Crystal record: La2Ni8ZnGa (P-6m2)

La2Ni8ZnGa was built from LaNi4Al (P-6m2) by replacing 50% of the Al by Ga in an ordered pattern, then replacing Al by Zn.

PBEsol: plane-wave DFT (VASP), gave the structure
MACE-MPA-0: machine-learned potential, relaxed for itself
r2SCAN: meta-GGA DFT (our DFT code), relaxed for itself
LDA: plane-wave DFT (our DFT code), relaxed for itself

Computing times, on virtual CPUs of a shared Intel Xeon (Granite Rapids) server
Method | k-points | One run
PBEsol (VASP) | 7×7×4 | not given
LDA (our DFT code) | 7×7×4 | 58 s on 1 CPU
r2SCAN (our DFT code) | 7×7×4 | 2 min on 1 CPU
MACE-MPA-0 | n/a | under 1 s on 1 CPU
One run is the wall time to compute the 12-atom cell from scratch, at fixed geometry with those k-points, plus any analysis of its bands, orbitals and charges, which differs between methods.

The density of states is a broadened average over interpolated bands, and can be 20% or more from the value at the Fermi level itself. The properties listed below are for a state with no moment on Ni.

The crystal is hexagonal (P-6m2). Its primitive cell in POSCAR format:
La2Ni8ZnGa
1.0
4.3968 0 -2.5385
-4.3968 0 -2.5385
0 7.7159 0
Ga Zn Ni La
1 1 8 2
Direct
0.6667 0.3333 0
0.6667 0.3333 0.5
0.3333 0.6667 0
0.3333 0.6667 0.5
0.4969 0.9939 0.2486
0.4969 0.9939 0.7514
0.0061 0.5031 0.2486
0.0061 0.5031 0.7514
0.4969 0.5031 0.2486
0.4969 0.5031 0.7514
0 0 0
0 0 0.5

At 0 K, MACE-MPA-0 finds no imaginary vibration in a supercell of 48 atoms.

Property | Method and value
Formation energy (eV/atom) | PBEsol gives −0.374, MACE-MPA-0 gives −0.377, r2SCAN gives −0.330, LDA gives −0.382
Volume per atom (Å³) | PBEsol gives 14.35, MACE-MPA-0 gives 14.99, r2SCAN gives 14.63, LDA gives 13.87
Bulk modulus (GPa) | MACE-MPA-0 gives 121
Density of states within 0.4 eV of E_F (states/eV per atom) | PBEsol gives 0.72, r2SCAN gives 0.71, LDA gives 0.68

It has no band gap in PBEsol, and the states at the Fermi level are mainly Ni d.